Relaxed structures from a DFT study of Be on In's site in In2O3 (Ia-3)

They can include metastable forms and reference structures, such as a clean host or a free molecule. Learned potentials proposed many of the starting structures, and made any amorphous part.

A periodic cell (BeIn31O48, charge -1), relaxed in r2SCAN:
80
Lattice="0 0 -10.1568 0 10.1568 0 10.1568 0 0" pbc="T T T"
In 5.058 0.002 -10.114
In 7.62 2.168 -10.121
In 2.56 2.878 -10.141
In 0.002 5.08 -10.115
In 5.069 5.084 -10.129
In 7.617 7.283 -10.111
In 0.102 0.011 -10.035
In 2.59 8.028 -10.033
O 3.709 1.39 -9.28
O 6.478 3.7 -9.17
O 1.433 6.43 -9.161
O 8.774 8.817 -9.152
O 4.275 8.609 -8.933
O 9.204 1.415 -8.767
O 0.968 3.641 -8.788
O 6.08 6.455 -8.783
O 6.451 0.946 -8.697
O 3.728 4.138 -8.698
O 8.833 6.053 -8.685
O 1.478 9.256 -8.536
In 5 2.457 -7.957
In 0.062 7.66 -7.927
In 7.262 5.041 -7.61
In 2.181 5.077 -7.597
In 7.957 10.128 -7.584
In 5.026 7.641 -7.302
In 0.047 2.48 -7.243
Be 2.677 0.007 -7.038
O 1.4 0.829 -6.46
O 3.925 1.265 -6.513
O 8.8 4.072 -6.484
O 3.718 6.079 -6.481
O 6.383 9.161 -6.475
O 5.99 3.593 -6.407
O 0.945 6.47 -6.387
O 9.162 8.703 -6.377
O 3.434 8.92 -6.179
O 8.76 1.317 -6.014
O 1.41 3.697 -6.024
O 6.473 6.402 -6.037
In 2.533 2.164 -5.065
In 7.6 2.859 -5.074
In 5.057 5.074 -5.073
In 10.132 5.06 -5.053
In 2.511 7.301 -5.085
In 5.007 10.139 -5.12
In 7.581 7.937 -5.048
In 10.155 10.116 -5.042
O 6.47 1.32 -4.131
O 3.638 3.731 -4.108
O 8.714 6.407 -4.073
O 1.412 8.797 -4.04
O 3.726 0.962 -3.65
O 0.953 1.412 -3.715
O 9.168 3.632 -3.709
O 4.09 6.524 -3.738
O 5.997 8.737 -3.74
O 6.41 4.102 -3.649
O 1.321 6.039 -3.639
O 8.796 9.162 -3.62
In 5.069 2.529 -2.868
In 10.154 7.609 -2.817
In 2.871 5.098 -2.516
In 7.945 5.063 -2.505
In 2.188 10.154 -2.495
In 7.266 10.156 -2.518
In 10.143 2.521 -2.158
In 5.058 7.628 -2.159
O 8.832 0.938 -1.369
O 4.115 3.683 -1.351
O 1.333 4.11 -1.399
O 6.413 6.05 -1.406
O 3.738 9.203 -1.434
O 6.065 1.424 -1.342
O 9.176 6.489 -1.306
O 0.979 8.724 -1.257
O 1.42 1.35 -0.959
O 6.525 8.812 -0.967
O 8.726 3.73 -0.933
O 3.634 6.431 -0.949

A periodic cell (BeIn31O48, charge +1), relaxed in r2SCAN:
80
Lattice="0 0 -10.1568 0 10.1568 0 10.1568 0 0" pbc="T T T"
In 7.602 7.299 -10.154
O 3.767 1.476 -9.371
O 6.466 3.744 -9.189
O 1.346 6.542 -9.155
O 8.92 8.805 -9.174
O 6.453 0.937 -8.755
O 9.215 1.408 -8.846
O 0.958 3.697 -8.825
O 5.976 6.598 -8.817
O 3.906 8.716 -8.799
O 3.717 4.177 -8.731
O 8.732 6.022 -8.748
O 2.563 9.317 -8.385
In 4.999 2.478 -7.986
In 10.037 7.471 -7.868
In 7.205 5.048 -7.617
In 2.189 5.081 -7.61
In 7.973 10.156 -7.618
In 0.057 2.482 -7.297
In 5.014 7.645 -7.211
Be 2.841 0.012 -6.959
O 1.431 0.745 -6.541
O 3.967 1.249 -6.532
O 8.802 4.088 -6.539
O 3.702 6.081 -6.485
O 6.413 9.168 -6.516
O 5.979 3.594 -6.438
O 0.952 6.456 -6.394
O 9.172 8.706 -6.416
O 8.79 1.325 -6.068
O 1.415 3.671 -6.07
O 6.476 6.402 -6.056
O 3.565 8.907 -6.033
In 5.073 0.01 -5.104
In 2.553 2.153 -5.112
In 7.615 2.872 -5.123
In 10.141 5.032 -5.076
In 5.054 5.066 -5.095
In 2.523 7.301 -5.063
In 7.591 7.939 -5.065
In 0.019 10.128 -5.072
O 6.496 1.343 -4.167
O 3.637 3.722 -4.158
O 8.722 6.408 -4.116
O 1.414 8.803 -4.03
O 0.976 1.43 -3.761
O 9.162 3.645 -3.754
O 3.752 0.974 -3.658
O 6.418 4.117 -3.69
O 1.323 6.039 -3.661
O 4.103 6.508 -3.75
O 6.033 8.735 -3.74
O 8.805 9.177 -3.652
In 5.082 2.562 -2.91
In 10.135 7.604 -2.878
In 7.246 0.015 -2.573
In 2.877 5.061 -2.582
In 7.936 5.08 -2.551
In 2.211 0.036 -2.537
In 10.154 2.572 -2.23
In 5.082 7.611 -2.207
O 8.78 1.012 -1.482
O 6.06 1.444 -1.395
O 4.116 3.7 -1.392
O 1.329 4.133 -1.427
O 6.418 6.067 -1.417
O 3.72 9.164 -1.426
O 9.176 6.521 -1.334
O 0.941 8.766 -1.262
O 1.396 1.357 -0.985
O 8.715 3.748 -0.983
O 3.642 6.399 -0.998
O 6.483 8.849 -0.928
In 10.082 0.081 -0.113
In 2.503 7.888 -0.12
In 5.027 0.081 -0.04
In 7.581 2.222 -0.018
In 2.551 2.918 -0.024
In 5.069 5.086 -0.003
In 10.121 5.076 -0.008

A periodic cell (BeIn63O96, charge +2, atomic moments summing to 0.9 μB), relaxed in r2SCAN:
160
Lattice="-10.1568 -10.1568 0 -10.1568 0 -10.1568 0 -10.1568 -10.1568" pbc="T T T"
O -11.397 -11.52 -19.324
O -14.268 -13.83 -18.972
O -16.587 -16.344 -18.882
In -13.075 -15.276 -17.76
In -12.323 -10.151 -17.758
In -15.234 -12.702 -17.428
In -10.099 -7.668 -17.419
Be -7.247 -9.951 -17.04
O -16.567 -14.291 -16.679
O -13.87 -11.136 -16.673
O -16.316 -18.947 -16.604
O -11.113 -11.592 -16.567
O -8.704 -9.349 -16.626
O -14.282 -16.701 -16.544
O -18.89 -16.621 -16.205
O -13.804 -13.907 -16.206
O -11.515 -8.824 -16.205
In -12.69 -17.433 -15.216
In -15.229 -15.239 -15.229
In -10.143 -15.244 -15.199
In -17.772 -13.04 -15.229
In -12.694 -12.366 -15.222
In -15.217 -10.152 -15.244
In -10.118 -10.173 -15.207
In -5.093 -10.156 -15.219
In -7.633 -7.948 -15.17
In -10.162 -5.084 -15.233
O -13.825 -18.972 -14.268
O -16.65 -16.577 -14.258
O -13.783 -8.809 -14.275
O -11.574 -13.892 -14.25
O -8.706 -11.486 -14.214
O -11.129 -16.655 -13.89
O -16.199 -13.816 -13.913
O -14.247 -11.571 -13.913
O -9.185 -8.725 -13.861
O -11.117 -6.503 -13.887
O -13.89 -16.202 -13.798
O -18.971 -14.266 -13.8
O -8.803 -14.243 -13.809
O -11.474 -11.13 -13.815
O -6.415 -9.185 -13.791
In -15.224 -17.77 -13.019
In -10.142 -12.694 -13.011
In -17.428 -15.258 -12.71
In -12.35 -15.227 -12.686
In -2.901 -10.151 -12.702
In -13.005 -10.141 -12.722
In -12.35 -5.077 -12.699
In -7.947 -10.145 -12.645
In -10.153 -17.741 -12.372
In -15.186 -12.73 -12.402
In -5.069 -12.698 -12.326
In -10.161 -7.609 -12.329
O -11.518 -19.298 -11.621
O -8.831 -16.172 -11.597
O -13.885 -14.272 -11.567
O -16.53 -11.141 -11.637
O -6.397 -11.132 -11.556
O -11.499 -9.178 -11.563
O -8.812 -6.028 -11.559
O -11.122 -13.805 -11.479
O -9.179 -11.573 -11.463
O -14.277 -8.744 -11.489
O -4.104 -8.734 -11.482
O -6.043 -6.513 -11.48
O -11.103 -3.629 -11.483
O -19.301 -11.546 -11.381
O -16.638 -13.941 -11.169
O -13.749 -11.524 -11.177
O -11.575 -16.568 -11.113
O -6.492 -13.917 -11.103
O -3.608 -11.487 -11.087
O -8.737 -8.798 -11.086
O -11.59 -6.401 -11.115
In -10.225 -20.255 -10.264
In -17.688 -12.407 -10.257
In -7.676 -17.375 -10.193
In -15.14 -10.252 -10.201
In -12.704 -7.955 -10.155
In -2.547 -7.932 -10.151
In -10.147 -5.06 -10.169
In -12.69 -2.89 -10.157
In -15.216 -15.237 -10.145
In -10.168 -15.219 -10.136
In -12.68 -13.042 -10.134
In -7.609 -12.361 -10.134
In -10.161 -10.153 -10.129
In -5.067 -10.149 -10.132
In -7.607 -7.259 -10.133
In -15.233 -5.112 -10.149
O -8.714 -13.911 -9.164
O -11.593 -11.481 -9.155
O -16.765 -8.976 -9.225
O -6.482 -8.796 -9.165
O -13.841 -6.459 -9.158
O -3.646 -6.404 -9.163
O -8.755 -3.534 -9.12
O -16.167 -11.704 -8.962
O -9.197 -16.668 -8.812
O -14.271 -13.779 -8.803
O -6.039 -11.573 -8.802
O -0.914 -8.769 -8.825
O -11.151 -8.707 -8.798
O -9.18 -6.415 -8.796
O -11.491 -14.251 -8.703
O -8.816 -11.13 -8.707
O -13.955 -9.214 -8.728
O -3.692 -9.177 -8.721
O -6.415 -6.013 -8.71
O -11.54 -4.163 -8.748
O -17.568 -9.965 -8.603
In -10.149 -12.691 -7.931
In -15.238 -7.674 -7.887
In -5.065 -7.604 -7.939
In -10.297 -2.699 -7.858
In -7.954 -15.26 -7.608
In -7.272 -10.151 -7.605
In -12.357 -10.148 -7.593
In -2.878 -5.055 -7.589
In -7.934 -5.047 -7.584
In -10.155 -7.595 -7.266
In -5.112 -2.477 -7.271
O -13.921 -11.108 -6.487
O -8.815 -9.175 -6.491
O -1.326 -6.068 -6.512
O -11.501 -6.035 -6.49
O -6.42 -4.025 -6.482
O -9.178 -13.826 -6.401
O -11.129 -11.577 -6.389
O -6.034 -8.731 -6.412
O -4.108 -6.481 -6.402
O -9.185 -3.667 -6.384
O -6.634 -1.176 -6.16
O -6.498 -11.503 -6.034
O -11.58 -8.812 -6.033
O -8.72 -6.409 -6.041
O -3.667 -3.706 -6.043
In -12.695 -12.351 -5.06
In -10.15 -10.147 -5.058
In -7.6 -7.944 -5.079
In -2.519 -7.27 -5.086
In -5.069 -5.047 -5.064
In -7.607 -2.81 -5.079
O -6.493 -6.393 -4.105
O -1.42 -3.735 -4.095
O -8.723 -11.496 -4.047
O -6.393 -9.165 -3.659
O -9.166 -8.722 -3.724
O -6.045 -3.61 -3.738
O -4.117 -1.421 -3.724
O -11.485 -11.124 -3.617
O -3.733 -6.043 -3.648
In -10.145 -12.692 -2.868
In -5.063 -7.607 -2.889
In -7.267 -5.054 -2.55
In -7.917 -10.127 -2.544
O -3.729 -4.115 -1.412
O -6.062 -6.531 -1.329
O -8.73 -8.802 -0.964

A periodic cell (BeIn31O48, charge +3), relaxed in HSE06:
80
Lattice="0 0 -10.1568 0 10.1568 0 10.1568 0 0" pbc="T T T"
O 3.585 1.025 -9.207
O 6.444 3.734 -9.151
O 8.892 8.8 -9.171
O 1.361 6.61 -9.136
O 3.81 8.919 -8.897
O 6.387 0.952 -8.776
O 9.186 1.412 -8.844
O 0.922 3.748 -8.82
O 8.691 6.012 -8.759
O 5.889 6.61 -8.844
O 3.682 3.918 -8.724
O 3.006 10.061 -8.558
In 5.072 2.464 -7.883
In 9.976 7.434 -7.865
In 7.972 0 -7.62
In 2.19 5.049 -7.596
In 7.196 5.053 -7.592
In 0.004 2.52 -7.287
In 5.038 7.645 -7.207
Be 2.935 0.145 -6.756
O 1.485 0.755 -6.471
O 8.782 4.095 -6.52
O 3.701 6.084 -6.525
O 6.396 9.184 -6.533
O 4.018 1.328 -6.433
O 6.005 3.618 -6.402
O 0.945 6.433 -6.413
O 9.165 8.708 -6.426
O 8.799 1.324 -6.08
O 1.391 3.657 -6.078
O 6.465 6.415 -6.067
O 3.556 8.92 -6.11
In 7.628 2.876 -5.095
In 10.128 5.041 -5.073
In 5.063 5.074 -5.079
In 2.51 7.294 -5.084
In 7.612 7.937 -5.083
In 0.04 10.126 -5.08
In 5.095 10.154 -5.066
In 2.51 2.195 -5.039
O 6.507 1.342 -4.152
O 3.638 3.736 -4.127
O 8.713 6.408 -4.11
O 1.428 8.791 -4.031
O 9.161 3.651 -3.75
O 4.087 6.503 -3.775
O 6.061 8.726 -3.763
O 3.751 0.971 -3.65
O 0.974 1.415 -3.713
O 6.399 4.105 -3.666
O 1.323 6.039 -3.676
O 8.834 9.175 -3.679
In 5.073 2.556 -2.908
In 10.133 7.598 -2.898
In 7.296 0.017 -2.626
In 2.855 5.04 -2.596
In 7.931 5.079 -2.561
In 2.219 0.023 -2.536
In 5.12 7.555 -2.262
In 10.133 2.572 -2.231
O 8.767 1.03 -1.49
O 3.768 9.112 -1.461
O 6.059 1.443 -1.384
O 1.293 4.14 -1.436
O 6.403 6.028 -1.402
O 4.056 3.596 -1.328
O 9.173 6.526 -1.341
O 0.962 8.783 -1.255
O 8.7 3.757 -0.982
O 3.655 6.323 -1.019
O 6.565 8.805 -1.012
O 1.401 1.345 -0.932
In 2.512 7.819 -0.23
In 5.195 10.135 -0.161
In 10.014 0.061 -0.138
In 7.585 2.248 -0.014
In 2.433 2.938 -0.037
In 5.053 5.022 0.001
In 10.097 5.1 -0.027
In 7.589 7.263 -0.009

A periodic cell (BeIn31O48, charge +2, net moment 1 μB), relaxed in HSE06:
80
Lattice="0 0 -10.1568 0 10.1568 0 10.1568 0 0" pbc="T T T"
In 2.652 7.955 -10.155
In 5.06 0.04 -10.136
O 3.761 1.474 -9.38
O 6.474 3.729 -9.202
O 1.394 6.649 -9.098
O 8.925 8.807 -9.146
O 9.207 1.425 -8.877
O 0.947 3.769 -8.853
O 3.711 4.156 -8.757
O 8.749 6.007 -8.753
O 6.014 6.541 -8.836
O 6.476 0.949 -8.746
O 3.937 8.913 -8.641
In 5.015 2.476 -8.009
In 10.007 7.442 -7.842
O 1.823 0.014 -7.705
In 7.184 5.04 -7.637
In 2.209 5.077 -7.622
In 7.99 10.15 -7.619
In 10.034 2.66 -7.387
In 5.068 7.594 -7.276
Be 3.439 9.86 -7.315
O 1.286 0.782 -6.807
O 4.009 1.136 -6.585
O 8.757 4.127 -6.506
O 3.712 6.053 -6.488
O 6.463 9.135 -6.507
O 5.978 3.573 -6.449
O 0.951 6.393 -6.388
O 9.212 8.718 -6.372
O 8.816 1.341 -6.077
O 1.398 3.552 -6.127
O 6.483 6.379 -6.062
O 3.669 8.808 -6.063
In 2.631 2.135 -5.14
In 7.595 2.862 -5.106
In 5.065 5.053 -5.096
In 2.543 7.272 -5.073
In 5.118 10.116 -5.087
In 0.011 5.008 -5.047
In 7.596 7.894 -5.05
In 10.036 10.12 -4.941
O 6.511 1.313 -4.153
O 3.657 3.702 -4.171
O 8.751 6.388 -4.096
O 1.406 8.799 -4.056
O 1.012 1.393 -3.859
O 9.182 3.619 -3.766
O 3.763 0.95 -3.691
O 6.427 4.091 -3.69
O 1.352 6.03 -3.664
O 4.113 6.489 -3.739
O 6.053 8.708 -3.726
O 8.788 9.121 -3.579
In 5.092 2.54 -2.904
In 0.028 7.58 -2.849
In 2.906 5.072 -2.572
In 7.947 5.064 -2.553
In 2.241 0.002 -2.538
In 7.229 10.147 -2.534
In 0.02 2.566 -2.249
In 5.102 7.592 -2.194
O 8.794 1.009 -1.507
O 6.058 1.422 -1.381
O 4.123 3.699 -1.411
O 1.351 4.128 -1.44
O 6.443 6.054 -1.423
O 3.772 9.171 -1.41
O 9.198 6.525 -1.33
O 1.029 8.76 -1.206
O 1.396 1.358 -1.038
O 8.743 3.748 -1
O 3.669 6.418 -0.963
O 6.506 8.829 -0.914
In 10.068 0.061 -0.139
In 7.585 2.223 -0.045
In 2.555 2.915 -0.048
In -0.001 5.116 -0.047
In 5.082 5.065 -0.021
In 7.621 7.286 -0.004

A periodic cell (BeIn31O48, charge +1), relaxed in HSE06:
80
Lattice="0 0 -10.1568 0 10.1568 0 10.1568 0 0" pbc="T T T"
In 5.057 0.062 -10.107
In 5.066 5.111 -10.147
In 7.595 7.302 -10.139
In 2.594 8.053 -10.047
O 3.792 1.53 -9.392
O 6.479 3.772 -9.185
O 8.744 8.826 -9.174
O 1.395 6.551 -9.149
O 9.173 1.466 -8.85
O 0.951 3.743 -8.854
O 5.999 6.569 -8.804
O 6.454 0.991 -8.709
O 3.71 4.179 -8.735
O 8.773 6.045 -8.731
O 3.95 8.965 -8.582
O 1.162 9.338 -8.489
In 4.995 2.503 -7.984
In 10.084 7.569 -7.901
In 2.192 5.103 -7.634
In 7.207 5.079 -7.628
In 7.974 10.151 -7.621
O 1.641 0.008 -7.383
In 10.061 2.658 -7.383
In 5.057 7.651 -7.253
Be 3.261 9.892 -7.249
O 3.901 1.184 -6.528
O 8.762 4.12 -6.497
O 3.712 6.061 -6.477
O 6.445 9.188 -6.473
O 5.983 3.584 -6.427
O 0.949 6.411 -6.399
O 9.16 8.699 -6.371
O 8.92 1.331 -6.091
O 1.403 3.536 -6.128
O 6.481 6.403 -6.049
O 3.683 8.815 -6.002
In 2.646 2.195 -5.072
In 7.627 2.866 -5.1
In 10.154 5.046 -5.053
In 5.078 5.085 -5.077
In 2.544 7.273 -5.07
In 5.096 10.141 -5.06
In 7.593 7.924 -5.037
In 10.128 10.06 -5.037
O 6.533 1.336 -4.155
O 3.672 3.749 -4.132
O 8.739 6.4 -4.083
O 1.426 8.798 -4.054
O 1.029 1.378 -3.905
O 9.202 3.625 -3.758
O 6.443 4.107 -3.678
O 1.345 6.043 -3.66
O 4.112 6.514 -3.711
O 6.057 8.738 -3.7
O 3.785 0.99 -3.635
O 8.815 9.155 -3.608
In 5.115 2.574 -2.867
In 0.02 7.608 -2.832
In 2.23 0.008 -2.522
In 7.262 0.004 -2.516
In 2.902 5.129 -2.523
In 7.947 5.087 -2.531
In 0.011 2.552 -2.232
In 5.071 7.641 -2.156
O 8.82 0.999 -1.455
O 6.086 1.45 -1.366
O 4.127 3.746 -1.391
O 1.345 4.142 -1.439
O 6.426 6.078 -1.408
O 3.739 9.214 -1.361
O 9.179 6.533 -1.327
O 1 8.764 -1.233
O 1.404 1.38 -1.056
O 8.739 3.761 -0.995
O 3.651 6.489 -0.912
O 6.469 8.85 -0.92
In 10.123 0.057 -0.023
In 7.59 2.244 -0.018
In 2.552 2.933 -0.049
In 10.153 5.132 -0.027

A periodic cell (BeIn31O48, charge -1), relaxed in HSE06:
80
Lattice="0 0 -10.1568 0 10.1568 0 10.1568 0 0" pbc="T T T"
In 0.016 5.072 -10.156
In 0.07 0.01 -10.088
In 5.065 0.013 -10.138
In 2.596 7.987 -10.087
O 3.803 1.464 -9.33
O 6.505 3.721 -9.21
O 1.422 6.438 -9.183
O 8.79 8.808 -9.173
O 4.266 8.588 -9
O 9.233 1.405 -8.797
O 0.988 3.652 -8.816
O 6.099 6.472 -8.82
O 6.488 0.954 -8.74
O 3.742 4.177 -8.741
O 8.833 6.045 -8.741
O 1.452 9.188 -8.49
In 5.054 2.511 -7.981
In 0.008 7.605 -7.943
In 2.196 5.077 -7.626
In 7.278 5.073 -7.634
In 7.967 10.142 -7.608
In 0.052 2.495 -7.271
In 5.022 7.658 -7.345
Be 2.255 9.787 -7.207
O 1.41 0.796 -6.494
O 6.076 3.702 -6.454
O 8.833 4.093 -6.509
O 3.72 6.106 -6.511
O 6.358 9.182 -6.519
O 0.954 6.461 -6.413
O 9.149 8.719 -6.4
O 4.208 1.59 -6.32
O 3.349 8.941 -6.263
O 8.773 1.335 -6.051
O 1.421 3.678 -6.063
O 6.468 6.45 -6.068
In 5.012 0.043 -5.177
In 2.579 2.157 -5.119
In 7.608 2.889 -5.108
In 5.07 5.092 -5.107
In 10.151 5.057 -5.072
In 2.517 7.309 -5.107
In 7.568 7.959 -5.067
In 10.144 10.143 -5.044
O 6.511 1.353 -4.136
O 3.652 3.76 -4.121
O 8.723 6.42 -4.104
O 1.4 8.799 -4.048
O 4.093 6.548 -3.777
O 5.99 8.774 -3.784
O 3.731 0.963 -3.655
O 0.974 1.418 -3.742
O 9.182 3.646 -3.735
O 6.422 4.123 -3.68
O 1.33 6.049 -3.664
O 8.795 9.169 -3.641
In 5.083 2.542 -2.911
In 0 7.615 -2.85
In 7.261 0.023 -2.553
In 2.892 5.096 -2.557
In 2.2 0.008 -2.516
In 7.959 5.073 -2.543
In 0.004 2.528 -2.187
In 5.064 7.648 -2.202
O 3.735 9.198 -1.454
O 8.836 0.96 -1.403
O 6.074 1.429 -1.374
O 4.134 3.695 -1.385
O 1.355 4.105 -1.425
O 6.428 6.068 -1.447
O 9.192 6.494 -1.338
O 0.987 8.733 -1.252
O 1.427 1.344 -0.963
O 8.746 3.735 -0.972
O 3.654 6.426 -1.003
O 6.534 8.82 -1.011
In 7.625 2.179 -0.005
In 2.589 2.894 -0.015
In 5.092 5.092 -0.015
In 7.62 7.286 -0.004

A periodic cell (BeIn31O48, net moment 1 μB), relaxed in HSE06:
80
Lattice="0 0 -10.1568 0 10.1568 0 10.1568 0 0" pbc="T T T"
In 7.64 2.205 -10.153
In 10.155 5.069 -10.155
In 0.069 0.029 -10.104
O 3.765 1.396 -9.285
O 6.502 3.752 -9.198
O 1.402 6.431 -9.185
O 8.816 8.817 -9.177
O 4.3 8.53 -8.975
O 6.476 0.964 -8.751
O 9.229 1.409 -8.802
O 0.982 3.65 -8.82
O 6.018 6.569 -8.83
O 3.74 4.151 -8.738
O 8.79 6.06 -8.744
O 1.543 9.177 -8.536
In 5.047 2.507 -7.965
In 0.009 7.602 -7.943
In 2.192 5.062 -7.622
In 7.273 5.075 -7.626
In 7.968 10.148 -7.614
In 0.051 2.494 -7.274
In 5.057 7.612 -7.196
Be 2.275 9.807 -7.225
O 1.415 0.784 -6.516
O 8.834 4.092 -6.519
O 3.718 6.078 -6.49
O 6.373 9.179 -6.509
O 6.069 3.694 -6.447
O 0.957 6.46 -6.421
O 9.161 8.72 -6.41
O 4.197 1.57 -6.321
O 3.384 8.926 -6.332
O 8.772 1.332 -6.053
O 1.423 3.675 -6.062
O 6.495 6.425 -6.047
In 5.032 0.057 -5.163
In 2.577 2.151 -5.119
In 7.616 2.89 -5.108
In 5.066 5.068 -5.085
In 10.151 5.051 -5.076
In 2.509 7.299 -5.107
In 7.592 7.959 -5.059
In 10.15 10.144 -5.054
O 6.517 1.355 -4.136
O 3.639 3.751 -4.112
O 8.727 6.418 -4.106
O 1.421 8.803 -4.067
O 0.981 1.419 -3.753
O 4.091 6.548 -3.772
O 5.999 8.775 -3.778
O 9.178 3.65 -3.736
O 6.42 4.123 -3.672
O 1.329 6.047 -3.666
O 3.743 0.95 -3.642
O 8.805 9.173 -3.644
In 5.08 2.554 -2.915
In 10.154 7.608 -2.865
In 7.279 0.035 -2.56
In 2.878 5.087 -2.553
In 2.202 0.011 -2.525
In 7.952 5.08 -2.541
In 0.008 2.537 -2.2
In 5.068 7.646 -2.213
O 8.84 0.97 -1.408
O 6.1 1.474 -1.389
O 4.123 3.686 -1.372
O 1.348 4.104 -1.421
O 6.421 6.083 -1.431
O 3.726 9.193 -1.399
O 9.188 6.502 -1.339
O 0.96 8.747 -1.289
O 1.434 1.344 -0.972
O 8.741 3.743 -0.977
O 3.649 6.437 -0.989
O 6.504 8.848 -0.986
In 5.089 0.104 -0.063
In 2.582 2.877 -0.004
In 5.082 5.087 -0.015
In 7.626 7.309 -0.012
In 2.506 7.953 -0.011

A periodic cell (BeIn31O48, charge +3), relaxed in DD-RSH-CAM:
80
Lattice="0 0 -10.1568 0 10.1568 0 10.1568 0 0" pbc="T T T"
O 3.612 1.014 -9.209
O 6.435 3.733 -9.155
O 8.896 8.798 -9.174
O 1.35 6.623 -9.145
O 3.824 8.94 -8.905
O 6.398 0.961 -8.783
O 9.185 1.408 -8.843
O 0.919 3.76 -8.82
O 8.683 6.011 -8.767
O 5.894 6.594 -8.831
O 3.672 3.914 -8.73
O 3.055 10.068 -8.55
In 5.073 2.466 -7.887
In 9.961 7.419 -7.866
In 7.976 0 -7.621
In 2.182 5.045 -7.591
In 7.19 5.051 -7.594
In 10.147 2.535 -7.291
In 5.05 7.635 -7.192
Be 2.957 0.148 -6.739
O 8.768 4.096 -6.508
O 3.691 6.087 -6.516
O 6.405 9.177 -6.525
O 1.513 0.754 -6.43
O 4.033 1.328 -6.424
O 6.005 3.625 -6.409
O 0.939 6.42 -6.421
O 9.164 8.708 -6.433
O 8.814 1.326 -6.085
O 1.379 3.648 -6.081
O 6.46 6.412 -6.061
O 3.578 8.917 -6.099
In 7.626 2.876 -5.093
In 10.123 5.042 -5.074
In 5.061 5.069 -5.075
In 2.51 7.289 -5.082
In 7.616 7.938 -5.084
In 0.044 10.124 -5.078
In 5.102 10.155 -5.063
In 2.508 2.191 -5.035
O 6.506 1.344 -4.149
O 3.64 3.731 -4.122
O 8.717 6.412 -4.106
O 1.421 8.782 -4.032
O 4.089 6.494 -3.77
O 6.067 8.729 -3.759
O 3.747 0.974 -3.652
O 0.974 1.409 -3.703
O 9.157 3.658 -3.748
O 6.399 4.099 -3.67
O 1.326 6.039 -3.684
O 8.83 9.173 -3.686
In 5.069 2.554 -2.908
In 10.129 7.596 -2.904
In 7.293 0.016 -2.629
In 2.857 5.043 -2.597
In 7.927 5.078 -2.562
In 2.215 0.023 -2.539
In 5.116 7.558 -2.264
In 10.129 2.572 -2.232
O 8.757 1.032 -1.491
O 3.762 9.108 -1.462
O 6.056 1.435 -1.39
O 1.292 4.142 -1.436
O 6.403 6.034 -1.401
O 4.051 3.609 -1.334
O 9.168 6.518 -1.349
O 0.965 8.794 -1.258
O 8.701 3.752 -0.986
O 3.657 6.33 -1.022
O 6.556 8.798 -1.013
O 1.39 1.358 -0.934
In 10 0.068 -0.151
In 2.512 7.822 -0.237
In 5.199 10.133 -0.165
In 7.58 2.248 -0.016
In 2.423 2.952 -0.044
In 5.051 5.024 -0.002
In 10.089 5.099 -0.032
In 7.586 7.259 -0.014

A periodic cell (BeIn31O48, charge +2, net moment 1 μB), relaxed in DD-RSH-CAM:
80
Lattice="0 0 -10.1568 0 10.1568 0 10.1568 0 0" pbc="T T T"
In 5.06 0.045 -10.142
O 3.796 1.507 -9.411
O 6.468 3.728 -9.205
O 1.387 6.659 -9.099
O 8.922 8.804 -9.147
O 9.209 1.421 -8.874
O 6.485 0.95 -8.757
O 0.941 3.78 -8.847
O 3.702 4.163 -8.767
O 8.741 6.009 -8.761
O 6.015 6.533 -8.83
O 3.941 8.921 -8.632
In 5.021 2.478 -8.016
In 9.995 7.431 -7.845
O 1.845 0.024 -7.636
In 7.18 5.038 -7.639
In 2.206 5.077 -7.622
In 7.99 10.15 -7.62
In 10.032 2.66 -7.385
In 5.071 7.591 -7.27
Be 3.471 9.856 -7.292
O 1.312 0.787 -6.758
O 4.03 1.132 -6.581
O 5.982 3.583 -6.458
O 8.752 4.12 -6.504
O 3.704 6.053 -6.48
O 6.469 9.134 -6.5
O 0.945 6.381 -6.396
O 9.204 8.714 -6.378
O 8.819 1.339 -6.082
O 1.392 3.546 -6.127
O 6.476 6.38 -6.064
O 3.695 8.797 -6.053
In 2.628 2.136 -5.13
In 7.596 2.862 -5.107
In 0.007 5.009 -5.05
In 5.064 5.051 -5.098
In 2.544 7.264 -5.071
In 7.593 7.896 -5.051
In 5.124 10.118 -5.08
In 10.032 10.111 -4.945
O 6.506 1.319 -4.15
O 3.667 3.697 -4.17
O 8.752 6.39 -4.096
O 1.399 8.788 -4.054
O 1.007 1.378 -3.855
O 9.183 3.626 -3.764
O 3.756 0.952 -3.694
O 6.432 4.088 -3.699
O 1.354 6.029 -3.672
O 4.111 6.481 -3.735
O 6.055 8.714 -3.72
O 8.783 9.12 -3.589
In 5.093 2.542 -2.905
In 0.023 7.575 -2.856
In 2.906 5.073 -2.573
In 7.946 5.064 -2.556
In 2.235 0.002 -2.537
In 7.227 10.146 -2.537
In 0.016 2.567 -2.249
In 5.102 7.592 -2.194
O 8.783 1.012 -1.505
O 6.062 1.417 -1.39
O 4.122 3.713 -1.42
O 1.354 4.128 -1.436
O 6.446 6.056 -1.42
O 3.764 9.169 -1.402
O 9.197 6.516 -1.337
O 1.027 8.772 -1.21
O 1.383 1.364 -1.044
O 8.744 3.743 -1.008
O 3.679 6.426 -0.967
O 6.498 8.823 -0.921
In 10.049 0.063 -0.153
In 2.557 2.923 -0.056
In 7.581 2.223 -0.047
In 5.079 5.068 -0.021
In 10.148 5.109 -0.05
In 7.615 7.279 -0.01
In 2.651 7.952 -0.005
